Orthorhombic In2SnO5 from first principles

In2SnO5 was built from Ga2SnO5 (Pnma; itself made from Al2SiO5 by substitution) by replacing Ga by In.

Method
Structure relaxed by PBEsol in the program Quantum ESPRESSO. Also run on that structure: the hybrid HSE06@PBE (GPAW) and r2SCAN (VASP). Relaxed separately: the machine-learned potential SevenNet-l3i5.

Computing times, on virtual CPUs of a shared server
Method | k-points | One run
PBEsol (Quantum ESPRESSO) | 3×4×3 | 5.7 min on 16 CPUs
r2SCAN (VASP) | 3×4×3 | not given
HSE06@PBE (GPAW) | 2×2×2 | not given
SevenNet-l3i5 | n/a | 1.8 s on 1 CPU
One run is the wall time to compute the 32-atom cell from scratch, at fixed geometry with those k-points, plus any analysis of its bands, orbitals and charges, which differs between methods.

A machine-learned potential finds that this structure, once disturbed, distorts and gains at least 5 meV per atom.

Structure
The crystal is orthorhombic, Pnma (No. 62), with a = 8.728 Å, b = 7.161 Å, c = 7.232 Å. Its sites are O 8d (0.194, 0.504, 0.173), 4c (0.019, 1/4, 0.471), 4c (0.125, 1/4, 0.884), 4c (0.374, 1/4, 0.398); In 4a (0, 0, 0), 4c (0.302, 1/4, 0.112); Sn 4c (0.204, 1/4, 0.614). Sn has 5 O at 1.91 to 2.15 Å.

Properties
Band gap (eV): PBEsol gives 0.98, HSE06@PBE gives 2.45, r2SCAN gives 1.55
Formation energy (eV/atom): PBEsol gives −1.531, SevenNet-l3i5 gives −1.453
Volume per atom (Å³): PBEsol gives 14.12, SevenNet-l3i5 gives 14.92
Bulk modulus (GPa): SevenNet-l3i5 gives 94
Harmonic-mean electron mass (m_e): r2SCAN gives 0.224
Harmonic-mean hole mass (m_e): r2SCAN gives 1.56

In PBEsol the gap is nearly direct; the valence edge is mainly O p; the conduction edge is mainly In s and O s.

Stability
At 0 K, SevenNet-l3i5 finds it unstable, with imaginary vibration at the zone centre (down to 73i cm⁻¹).